Relaxed structures: YSc2N3

Films of YSc2N3 with (001) faces were cut to different thicknesses. Each has the bulk's composition, and bare surfaces. The in-plane lattice was held at the bulk's, and all atoms relaxed.

YSc2N3 (Cmcm), relaxed in r2SCAN+D3(BJ)-ATM:
{"group": "Cmcm", "cell": {"a": 4.647, "b": 13.839, "c": 4.646}, "sites": [["N", "4c", 0, 0.0904, 0.75], ["N", "4c", 0, 0.2557, 0.25], ["N", "4c", 0, 0.4169, 0.75], ["Sc", "4c", 0, 0.25, 0.75], ["Sc", "4c", 0, 0.4141, 0.25], ["Y", "4c", 0, 0.0853, 0.25]]}

The (001) surface of YSc2N3 (Cmcm), 4.7 Å film, relaxed in r2SCAN:
12
Lattice="7.3169 -0.0007 0 -1.4827 4.4165 0 0 0 15.3355" pbc="T T F"
Y 4.755 4.053 6.39
N 1.17 0.393 6.618
Sc 3.209 1.077 6.637
N 5.503 1.848 6.572
N 2.484 3.291 6.616
Sc 0.398 2.591 6.683
N 3.351 1.125 8.719
Sc 5.436 1.825 8.652
Sc 2.626 3.339 8.699
N 4.664 4.023 8.717
N 0.331 2.568 8.763
Y 1.08 0.362 8.946

The (001) surface of YSc2N3 (Cmcm), 4.7 Å film, relaxed in PBE:
12
Lattice="7.338 0 0 -1.4865 4.4279 0 0 0 15.3355" pbc="T T F"
Y 4.766 4.063 6.39
N 1.177 0.395 6.616
Sc 3.211 1.078 6.637
N 5.537 1.859 6.564
N 2.497 3.302 6.61
Sc 0.394 2.596 6.684
N 3.355 1.126 8.725
Sc 5.458 1.832 8.651
Sc 2.64 3.35 8.699
N 4.674 4.033 8.719
N 0.314 2.569 8.771
Y 1.086 0.365 8.946

The (001) surface of YSc2N3 (Cmcm), 4.7 Å film, relaxed in r2SCAN+D3(BJ)-ATM:
12
Lattice="7.2992 -0.0005 0 -1.4789 4.4054 0 0 0 15.3355" pbc="T T F"
Y 4.743 4.043 6.388
N 1.166 0.392 6.617
Sc 3.203 1.075 6.636
N 5.488 1.842 6.572
N 2.478 3.283 6.615
Sc 0.397 2.584 6.682
N 3.343 1.122 8.72
Sc 5.423 1.821 8.653
Sc 2.617 3.33 8.699
N 4.654 4.013 8.719
N 0.332 2.562 8.763
Y 1.077 0.362 8.948

The (001) surface of YSc2N3 (Cmcm), 7.0 Å film, relaxed in r2SCAN:
18
Lattice="7.3169 -0.0007 0 -1.4827 4.4165 0 0 0 17.6709" pbc="T T F"
Y 4.736 4.047 6.44
N 1.169 0.392 6.522
N 5.415 1.818 6.608
Sc 0.442 2.605 6.636
N 2.464 3.284 6.647
Sc 3.285 1.103 6.667
Y 1.077 0.362 8.835
N 3.349 1.124 8.835
Sc 5.456 1.832 8.835
N 0.353 2.576 8.835
Sc 2.595 3.328 8.835
N 4.686 4.03 8.835
Sc 3.285 1.103 11.004
Sc 0.442 2.605 11.035
N 2.464 3.284 11.024
N 1.169 0.392 11.149
N 5.415 1.818 11.063
Y 4.736 4.047 11.231

The (001) surface of YSc2N3 (Cmcm), 7.0 Å film, relaxed in PBE:
18
Lattice="7.338 0 0 -1.4865 4.4279 0 0 0 17.6709" pbc="T T F"
Y 4.752 4.059 6.44
N 1.167 0.392 6.513
N 5.421 1.82 6.597
Sc 0.448 2.614 6.633
N 2.471 3.293 6.638
Sc 3.297 1.107 6.664
Y 1.083 0.363 8.835
N 3.36 1.128 8.835
Sc 5.472 1.837 8.835
N 0.358 2.584 8.835
Sc 2.603 3.337 8.835
N 4.703 4.042 8.835
Sc 3.297 1.107 11.007
Sc 0.448 2.614 11.038
N 2.471 3.293 11.033
N 5.421 1.82 11.074
N 1.167 0.392 11.158
Y 4.752 4.059 11.231

The (001) surface of YSc2N3 (Cmcm), 7.0 Å film, relaxed in r2SCAN+D3(BJ)-ATM:
18
Lattice="7.2992 -0.0005 0 -1.4789 4.4054 0 0 0 17.6709" pbc="T T F"
Y 4.723 4.036 6.439
N 1.168 0.392 6.524
N 5.415 1.818 6.611
Sc 0.433 2.596 6.638
N 2.46 3.277 6.648
Sc 3.274 1.099 6.669
Y 1.072 0.36 8.835
N 3.339 1.121 8.835
Sc 5.445 1.828 8.835
N 0.351 2.569 8.835
Sc 2.587 3.319 8.835
N 4.672 4.019 8.835
Sc 3.274 1.099 11.002
Sc 0.433 2.596 11.033
N 2.46 3.277 11.023
N 1.168 0.392 11.147
N 5.415 1.818 11.06
Y 4.723 4.036 11.232

The (001) surface of YSc2N3 (Cmcm), 9.3 Å film, relaxed in r2SCAN:
24
Lattice="7.3169 -0.0007 0 -1.4827 4.4165 0 0 0 20.0064" pbc="T T F"
Y 4.73 4.045 6.423
N 1.18 0.396 6.537
N 5.447 1.828 6.619
Sc 3.258 1.094 6.675
Sc 0.428 2.601 6.655
N 2.472 3.287 6.66
N 3.35 1.125 8.842
Sc 5.455 1.831 8.78
N 0.349 2.574 8.811
Sc 2.566 3.318 8.839
N 4.671 4.025 8.783
Y 1.098 0.368 8.869
Y 4.737 4.047 11.137
N 1.163 0.391 11.223
Sc 3.269 1.097 11.167
N 5.485 1.841 11.195
Sc 0.38 2.585 11.226
N 2.484 3.291 11.164
N 3.363 1.129 13.346
Sc 2.576 3.322 13.332
Sc 5.407 1.815 13.352
N 0.388 2.587 13.387
N 4.655 4.02 13.47
Y 1.104 0.371 13.584

The (001) surface of YSc2N3 (Cmcm), 9.3 Å film, relaxed in PBE:
24
Lattice="7.338 0 0 -1.4865 4.4279 0 0 0 20.0064" pbc="T T F"
Y 4.748 4.057 6.418
N 1.174 0.394 6.523
N 5.437 1.825 6.607
Sc 0.44 2.611 6.647
N 2.474 3.294 6.648
Sc 3.274 1.099 6.668
N 3.362 1.129 8.841
Sc 5.467 1.835 8.776
N 0.358 2.584 8.805
Sc 2.571 3.326 8.837
N 4.69 4.038 8.78
Y 1.101 0.37 8.865
Y 4.751 4.058 11.141
N 1.161 0.39 11.227
Sc 3.281 1.101 11.169
N 5.493 1.844 11.202
Sc 0.384 2.592 11.23
N 2.49 3.299 11.166
Sc 2.577 3.329 13.338
N 3.377 1.134 13.358
Sc 5.411 1.817 13.359
N 0.414 2.603 13.4
N 4.678 4.034 13.483
Y 1.103 0.37 13.588

The (001) surface of YSc2N3 (Cmcm), 9.3 Å film, relaxed in r2SCAN+D3(BJ)-ATM:
24
Lattice="7.2992 -0.0005 0 -1.4789 4.4054 0 0 0 20.0064" pbc="T T F"
Y 4.718 4.035 6.426
N 1.176 0.395 6.541
N 5.436 1.825 6.624
Sc 3.251 1.091 6.68
Sc 0.423 2.593 6.659
N 2.466 3.279 6.664
N 3.342 1.122 8.846
Sc 5.442 1.827 8.786
N 0.347 2.568 8.816
Sc 2.559 3.31 8.843
N 4.659 4.015 8.786
Y 1.094 0.367 8.871
Y 4.726 4.037 11.135
N 1.161 0.39 11.221
Sc 3.261 1.095 11.163
N 5.473 1.837 11.191
Sc 0.378 2.578 11.22
N 2.479 3.283 11.16
N 3.354 1.126 13.342
Sc 5.397 1.812 13.347
Sc 2.569 3.314 13.327
N 0.384 2.58 13.382
N 4.644 4.01 13.466
Y 1.102 0.37 13.581

The (001) surface of YSc2N3 (Cmcm), 11.7 Å film, relaxed in r2SCAN:
30
Lattice="7.3169 -0.0007 0 -1.4827 4.4165 0 0 0 22.3419" pbc="T T F"
Y 4.73 4.045 6.436
N 1.176 0.395 6.534
N 5.43 1.823 6.625
Sc 3.275 1.099 6.688
Sc 0.435 2.603 6.653
N 2.466 3.285 6.675
Sc 5.453 1.831 8.812
N 0.353 2.576 8.834
N 4.67 4.025 8.798
Y 1.093 0.367 8.853
N 3.353 1.126 8.858
Sc 2.571 3.32 8.854
N 1.181 0.396 11.171
Sc 3.294 1.106 11.171
N 5.486 1.842 11.171
Sc 0.384 2.586 11.171
N 2.477 3.289 11.171
Y 4.71 4.038 11.171
Y 1.093 0.367 13.489
N 3.353 1.126 13.484
Sc 5.453 1.831 13.53
N 0.353 2.576 13.507
Sc 2.571 3.32 13.488
N 4.67 4.025 13.544
Sc 3.275 1.099 15.653
N 5.43 1.823 15.717
Sc 0.435 2.603 15.688
N 2.466 3.285 15.667
N 1.176 0.395 15.808
Y 4.73 4.045 15.906

The (001) surface of YSc2N3 (Cmcm), 11.7 Å film, relaxed in PBE:
30
Lattice="7.338 0 0 -1.4865 4.4279 0 0 0 22.3419" pbc="T T F"
Y 4.748 4.057 6.429
N 1.17 0.393 6.517
N 5.422 1.82 6.604
Sc 0.447 2.614 6.642
Sc 3.291 1.105 6.678
N 2.47 3.293 6.659
Y 1.099 0.369 8.846
Sc 5.468 1.836 8.805
N 0.36 2.584 8.825
Sc 2.578 3.329 8.848
N 4.689 4.038 8.79
N 3.365 1.13 8.852
N 1.182 0.397 11.171
Sc 3.304 1.109 11.171
N 5.503 1.847 11.171
Sc 0.387 2.593 11.171
N 2.487 3.298 11.171
Y 4.726 4.05 11.171
Y 1.099 0.369 13.496
N 3.365 1.13 13.49
Sc 5.468 1.836 13.537
N 0.36 2.584 13.517
Sc 2.578 3.329 13.494
N 4.689 4.038 13.552
Sc 3.291 1.105 15.663
N 5.422 1.82 15.738
Sc 0.447 2.614 15.7
N 2.47 3.293 15.683
N 1.17 0.393 15.825
Y 4.748 4.057 15.913

The (001) surface of YSc2N3 (Cmcm), 11.7 Å film, relaxed in r2SCAN+D3(BJ)-ATM:
30
Lattice="7.2992 -0.0005 0 -1.4789 4.4054 0 0 0 22.3419" pbc="T T F"
Y 4.717 4.034 6.441
N 1.176 0.395 6.54
N 5.43 1.823 6.633
Sc 3.264 1.096 6.695
Sc 0.427 2.594 6.66
N 2.463 3.278 6.681
Sc 5.44 1.826 8.819
N 0.351 2.569 8.842
N 4.659 4.015 8.803
Y 1.089 0.366 8.859
N 3.345 1.123 8.863
Sc 2.563 3.311 8.86
N 1.177 0.395 11.171
Sc 3.286 1.103 11.171
N 5.471 1.837 11.171
Sc 0.383 2.579 11.171
N 2.47 3.28 11.171
Y 4.699 4.028 11.171
Y 1.089 0.366 13.483
N 3.345 1.123 13.479
Sc 5.44 1.826 13.523
N 0.351 2.569 13.5
Sc 2.563 3.311 13.482
N 4.659 4.015 13.538
Sc 3.264 1.096 15.647
N 5.43 1.823 15.709
Sc 0.427 2.594 15.682
N 2.463 3.278 15.661
N 1.176 0.395 15.802
Y 4.717 4.034 15.901
